Relaxed structures: Ba5Sn3

In Ba5Sn3, one Sn atom in 12 (8-fold site) was replaced by Ga, As or In. All runs used one cell of 32 atoms, in which the atoms and the lattice relaxed.

Ba5Sn3 (Fmmm), relaxed in PBEsol:
{"group": "Fmmm", "cell": {"a": 12.547, "b": 12.55, "c": 16.904}, "sites": [["Ba", "8e", 0.25, 0.25, 0], ["Ba", "16m", 0, 0.179, 0.3561], ["Ba", "16n", 0.179, 0, 0.144], ["Sn", "8f", 0.25, 0.25, 0.25], ["Sn", "8g", 0.1153, 0, 0.5], ["Sn", "8h", 0, 0.1152, 0]]}

Ga substituting for Sn (8-fold site) in Ba5Sn3 (Fmmm), 1 in 12, relaxed in PBEsol:
{"group": "C222", "cell": {"a": 12.5, "b": 16.99, "c": 12.491}, "sites": [["Ba", "4g", 0, 0.2262, 0], ["Ba", "4h", 0, 0.2651, 0.5], ["Ba", "8l", 0.07, 0.3929, 0.2417], ["Ba", "8l", 0.0721, 0.1056, 0.2559], ["Ba", "8l", 0.2395, 0.3937, 0.9298], ["Ba", "8l", 0.2461, 0.106, 0.5721], ["Ga", "2b", 0, 0.5, 0], ["Sn", "2a", 0, 0, 0], ["Sn", "2c", 0, 0.5, 0.5], ["Sn", "2d", 0, 0, 0.5], ["Sn", "4k", 0.25, 0.25, 0.1348], ["Sn", "4k", 0.25, 0.25, 0.3661], ["Sn", "8l", 0.1346, 0.2485, 0.7506]]}

As substituting for Sn (8-fold site) in Ba5Sn3 (Fmmm), 1 in 12, relaxed in PBEsol:
{"group": "C222", "cell": {"a": 12.491, "b": 16.745, "c": 12.511}, "sites": [["As", "2b", 0, 0.5, 0], ["Ba", "4g", 0, 0.2179, 0], ["Ba", "4h", 0, 0.2652, 0.5], ["Ba", "8l", 0.0703, 0.3935, 0.2386], ["Ba", "8l", 0.0731, 0.1042, 0.2567], ["Ba", "8l", 0.234, 0.3951, 0.929], ["Ba", "8l", 0.2459, 0.1059, 0.5714], ["Sn", "2a", 0, 0, 0], ["Sn", "2c", 0, 0.5, 0.5], ["Sn", "2d", 0, 0, 0.5], ["Sn", "4k", 0.25, 0.25, 0.1315], ["Sn", "4k", 0.25, 0.25, 0.3637], ["Sn", "8l", 0.1338, 0.2488, 0.7518]]}

In substituting for Sn (8-fold site) in Ba5Sn3 (Fmmm), 1 in 12, relaxed in PBEsol:
{"group": "C222", "cell": {"a": 12.54, "b": 17.05, "c": 12.524}, "sites": [["Ba", "4g", 0, 0.2512, 0], ["Ba", "4h", 0, 0.2455, 0.5], ["Ba", "8l", 0.0709, 0.3928, 0.2525], ["Ba", "8l", 0.0718, 0.1059, 0.2488], ["Ba", "8l", 0.2482, 0.3942, 0.5723], ["Ba", "8l", 0.2483, 0.1068, 0.9291], ["In", "2b", 0, 0.5, 0], ["Sn", "2a", 0, 0, 0], ["Sn", "2c", 0, 0.5, 0.5], ["Sn", "2d", 0, 0, 0.5], ["Sn", "4k", 0.25, 0.25, 0.1357], ["Sn", "4k", 0.25, 0.25, 0.3665], ["Sn", "8l", 0.1349, 0.249, 0.7499]]}
